Relaxed structures: PtNiGeSi

Biaxial strain was applied to PtNiGeSi in the (100) plane. Positive strain is tensile. Indices refer to the conventional cell of the ordered crystal (Pm). The atoms and the rest of the lattice relaxed, so that the only stress is the imposed one.

PtNiGeSi (Pm), relaxed in PBEsol (VASP):
{"group": "Pm", "cell": {"a": 5.481, "b": 3.473, "c": 5.875, "beta": 90.42}, "sites": [["Ge", "1a", 0.1842, 0, 0.608], ["Ge", "1b", 0.3204, 0.5, 0.0594], ["Ni", "1b", 0.5096, 0.5, 0.6958], ["Ni", "1b", 0.9774, 0.5, 0.8036], ["Pt", "1a", 0.5084, 0, 0.3224], ["Pt", "1a", 0.993, 0, 0.1831], ["Si", "1a", 0.6871, 0, 0.895], ["Si", "1b", 0.82, 0.5, 0.4327]]}

PtNiGeSi (Pm), -2% biaxial strain in the (100) plane, relaxed in PBEsol (VASP):
{"group": "Pm", "cell": {"a": 5.599, "b": 3.404, "c": 5.758, "beta": 90.23}, "sites": [["Ge", "1a", 0.1848, 0, 0.6061], ["Ge", "1b", 0.3184, 0.5, 0.0576], ["Ni", "1b", 0.5116, 0.5, 0.6944], ["Ni", "1b", 0.9745, 0.5, 0.8052], ["Pt", "1a", 0.512, 0, 0.3228], ["Pt", "1a", 0.9934, 0, 0.181], ["Si", "1a", 0.6837, 0, 0.8986], ["Si", "1b", 0.8217, 0.5, 0.4342]]}

PtNiGeSi (Pm), -1% biaxial strain in the (100) plane, relaxed in PBEsol (VASP):
{"group": "Pm", "cell": {"a": 5.535, "b": 3.439, "c": 5.817, "beta": 90.34}, "sites": [["Ge", "1a", 0.1841, 0, 0.6071], ["Ge", "1b", 0.3198, 0.5, 0.0584], ["Ni", "1b", 0.5103, 0.5, 0.6949], ["Ni", "1b", 0.9762, 0.5, 0.8047], ["Pt", "1a", 0.51, 0, 0.3226], ["Pt", "1a", 0.9933, 0, 0.1821], ["Si", "1a", 0.6853, 0, 0.8967], ["Si", "1b", 0.821, 0.5, 0.4335]]}

PtNiGeSi (Pm), +1% biaxial strain in the (100) plane, relaxed in PBEsol (VASP):
{"group": "Pm", "cell": {"a": 5.429, "b": 3.508, "c": 5.934, "beta": 90.5}, "sites": [["Ge", "1a", 0.1844, 0, 0.6088], ["Ge", "1b", 0.3207, 0.5, 0.0603], ["Ni", "1b", 0.509, 0.5, 0.6969], ["Ni", "1b", 0.9787, 0.5, 0.8023], ["Pt", "1a", 0.5068, 0, 0.322], ["Pt", "1a", 0.9925, 0, 0.1843], ["Si", "1a", 0.6892, 0, 0.8934], ["Si", "1b", 0.8188, 0.5, 0.432]]}

PtNiGeSi (Pm), +2% biaxial strain in the (100) plane, relaxed in PBEsol (VASP):
{"group": "Pm", "cell": {"a": 5.377, "b": 3.543, "c": 5.993, "beta": 90.58}, "sites": [["Ge", "1a", 0.1847, 0, 0.6095], ["Ge", "1b", 0.3209, 0.5, 0.0614], ["Ni", "1b", 0.5081, 0.5, 0.6984], ["Ni", "1b", 0.98, 0.5, 0.8006], ["Pt", "1a", 0.5054, 0, 0.3216], ["Pt", "1a", 0.992, 0, 0.1856], ["Si", "1a", 0.6916, 0, 0.8916], ["Si", "1b", 0.8173, 0.5, 0.4313]]}

PtNiGeSi (Pm), +2% biaxial strain in the (100) plane, other dimensions held, relaxed in PBEsol (VASP):
{"group": "Pm", "cell": {"a": 5.481, "b": 3.543, "c": 5.993, "beta": 90.43}, "sites": [["Ge", "1a", 0.1861, 0, 0.608], ["Ge", "1b", 0.3185, 0.5, 0.0614], ["Ni", "1b", 0.5113, 0.5, 0.6991], ["Ni", "1b", 0.9799, 0.5, 0.8001], ["Pt", "1a", 0.5056, 0, 0.3215], ["Pt", "1a", 0.9906, 0, 0.1852], ["Si", "1a", 0.6917, 0, 0.8938], ["Si", "1b", 0.8163, 0.5, 0.4308]]}
